Computed properties of HfTiFe4Al2 (P4/mmm)

This crystal was built from TiFe2Al (Fm-3m) by making a 1 + 1 superlattice of Ti and Hf (001) planes.

Method
VASP relaxed the cell in PBEsol, with PBE PAW potentials (Al, Ti_sv, Fe, Hf_pv), a 450 eV cutoff, Gaussian smearing of 0.1 eV. A copy was also relaxed with the machine-learned potential PET-OMat-S and r2SCAN (VASP).

Computing times, on virtual CPUs of a shared Intel Xeon server
Method | k-points | One run
PBEsol (VASP) | 9×9×7 | not given
TASK (VASP) | 9×9×7 | not given
r2SCAN (VASP) | 9×9×7 | not given
PET-OMat-S | n/a | under 1 s on 1 CPU
PBEsol+DMFT (w2dynamics) | 8×8×6 | 13 min on 8 CPUs
One run is the wall time to compute the 8-atom cell from scratch, at fixed geometry with those k-points, plus any analysis of its bands, orbitals and charges, which differs between methods. DMFT's k-points and times are for primitive cells, which can have fewer atoms, and one run covers its bands and all the iterations of its loop.

The density of states is a broadened average over interpolated bands, and can be 20% or more from the value at the Fermi level itself. Bulk HfTiFe4Al2 (1 + 1 superlattice) was computed with parallel spins. At its relaxed geometry under PBEsol, one antiparallel start ends about 20 meV per magnetic atom higher, and no other order was tried.

Structure
{"space_group": "P4/mmm (No. 123)", "abc_angstrom": [4.137, 4.137, 5.859], "angles": [90, 90, 90], "sites": [["Al", "1c", 0.5, 0.5, 0], ["Al", "1b", 0, 0, 0.5], ["Hf", "1a", 0, 0, 0], ["Ti", "1d", 0.5, 0.5, 0.5], ["Fe", "4i", 0, 0.5, 0.2601]]}

Properties
Property | Method and value
Formation energy (eV/atom) | PBEsol gives −0.455, PET-OMat-S gives −0.397, r2SCAN gives −0.225
Spin moment per atom (μB) | PBEsol gives 0.23, r2SCAN gives 0.24
Volume per atom (Å³) | PBEsol gives 12.53, PET-OMat-S gives 12.96, r2SCAN gives 12.75
Bulk modulus (GPa) | PET-OMat-S gives 161
Density of states within 0.4 eV of E_F (states/eV per atom) | PBEsol gives 0.97, r2SCAN gives 0.81

It has no band gap in PBEsol, and the states at the Fermi level are mainly Fe d. Dynamical mean-field theory (PBEsol+DMFT in w2dynamics; U = 6.6 eV and J = 0.82 eV on Fe d; U = 3.7 eV and J = 0.57 eV on Ti d) describes the paramagnet at 600 K. Such results depend on U and J. The paramagnet is a Fermi liquid. It has a mass enhancement of 1.5 and no large unscreened d moment.

Stability
At 0 K, PET-OMat-S finds no imaginary vibration in a supercell of 64 atoms.